Crystal record: B5As3Sb2 (C2)

The starting structure is that of BAs (F-43m), with 2/5 of the As replaced by Sb in one ordered arrangement.

How was it computed?
Our DFT code relaxed the cell in r2SCAN, with our DFT code's soft PAW datasets, plane waves to 500 eV, Gaussian smearing of 0.02 eV. That geometry also served for the hybrid HSE06 (our DFT code). A copy was also relaxed with PBEsol (our DFT code).

Computing times, on virtual CPUs of a shared AMD EPYC server
Method | k-points | One run
r2SCAN (our DFT code) | 6×6×4 | 82 s on 1 CPU
r2SCAN (VASP) | 6×6×4 | not given
PBEsol (our DFT code) | 6×6×4 | 33 s on 1 CPU
r2SCAN+D3(BJ) (our DFT code) | 6×6×4 | 80 s on 1 CPU
TM (VASP) | 6×6×4 | not given
HSE06 (our DFT code) | 3×3×2 | 61 s on 1 CPU
HISS (our DFT code) | 3×3×2 | 66 s on 1 CPU
HSE06 (VASP) | 3×3×2 | not given
One run is the wall time to compute the 10-atom cell from scratch, at fixed geometry with those k-points, plus any analysis of its bands, orbitals and charges, which differs between methods. Semilocal runs correct the energies, forces and stresses of HSE06 (our DFT code), HISS (our DFT code) and HSE06 (VASP) for a coarse k-mesh, and a single run's time leaves them out.

Spin-orbit coupling is left out of the properties listed below, though the crystal holds Sb. The HSE06 k-mesh is coarse, which can put its gap about 0.1 eV off.

Where are the atoms?
data_B5As3Sb2
_symmetry_space_group_name_H-M 'C2'
_symmetry_Int_Tables_number 5
_cell_length_a 11.09
_cell_length_b 4.971
_cell_length_c 7.846
_cell_angle_alpha 90
_cell_angle_beta 134.83
_cell_angle_gamma 90
loop_
_atom_site_label
_atom_site_fract_x
_atom_site_fract_y
_atom_site_fract_z
B1 0.194 0.1669 0.0837
B2 0.0832 0.6505 0.279
B3 0 0.1138 0.5
As1 0.3958 0.4001 0.1932
As2 0 0.4035 0
Sb1 0.2003 0.3989 0.6035

What does the calculation predict?
Method | Band gap (eV) | Formation energy (eV/atom) | Volume per atom (Å³) | Bulk modulus (GPa)
r2SCAN | 1.19 | 0.098 | 15.34 | n/a
HSE06 | 1.62 | n/a | n/a | n/a
PBEsol | 0.91 | 0.155 | 15.14 | 124

In r2SCAN the gap is indirect; the valence edge is mainly B p and As p.

What is known of its stability?
At 0 K, PBEsol finds no imaginary vibration at the zone centre. In r2SCAN it is unstable against its elements.